Crystal record: Pd3PtZnCd (I4/mmm)

This crystal was derived from Pd3AuZn2 (P4/mmm) by replacing Au by Pt, then replacing 50% of the Zn by Cd in an ordered pattern.

Structure relaxed by r2SCAN in our DFT code. Relaxed separately: the hybrid HSE06 (our DFT code), PBEsol (our DFT code) and r2SCAN+SOC (our DFT code).

Computing times, on virtual CPUs of a shared AMD EPYC server
Method | k-points | One run
r2SCAN (our DFT code) | 8×8×8 | 2.5 min on 1 CPU
PBEsol (our DFT code) | 8×8×8 | 77 s on 1 CPU
MS-B86bl (VASP) | 8×8×8 | not given
r2SCAN+SOC (our DFT code) | 8×8×8 | 81 s on 4 CPUs
HSE06 (our DFT code) | 8×8×8 | 75 s on 16 CPUs
HSEsol (our DFT code) | 8×8×8 | 77 s on 16 CPUs
One run is the wall time to compute the 12-atom cell from scratch, at fixed geometry with those k-points, plus any analysis of its bands, orbitals and charges, which differs between methods.

HSE06 tends to make a metal's bands too wide and its moments too large, so a GGA is often nearer to measurement. The density of states is a broadened average over interpolated bands, and can be 20% or more from the value at the Fermi level itself.

The crystal is tetragonal (I4/mmm). Its primitive cell in POSCAR format:
Pd3PtZnCd
1.0
-2.8799 2.8799 0
-2.8799 -2.8799 0
2.8799 0 11.0649
Cd Zn Pd Pt
2 2 6 2
Direct
0.0827 0.5827 0.1654
0.4173 0.9173 0.8346
0.5845 0.0845 0.169
0.9155 0.4155 0.831
0 0 0
0.5 0.5 0
0.1637 0.1637 0.3274
0.6637 0.6637 0.3274
0.3363 0.3363 0.6726
0.8363 0.8363 0.6726
0.25 0.75 0.5
0.75 0.25 0.5

Property | r2SCAN | HSE06 | PBEsol | r2SCAN+SOC
Formation energy (eV/atom) | −0.335 | −0.430 | −0.311 | −0.331
Volume per atom (Å³) | 15.29 | 15.40 | 14.97 | 15.29
Bulk modulus (GPa) | 166 | n/a | 178 | n/a
Density of states within 0.4 eV of E_F (states/eV per atom) | 0.66 | 0.40 | 0.73 | 0.60
Shear modulus (GPa) | 52 | n/a | 58 | n/a
Debye temperature from elasticity (K) | 276 | n/a | 289 | n/a

It has no band gap in r2SCAN, and the states at the Fermi level are mainly Pt d and Pd d. It has none in HSE06 or HSEsol either.

At 0 K, the machine-learned potential PET-OMat-S finds no imaginary vibration in a supercell of 48 atoms.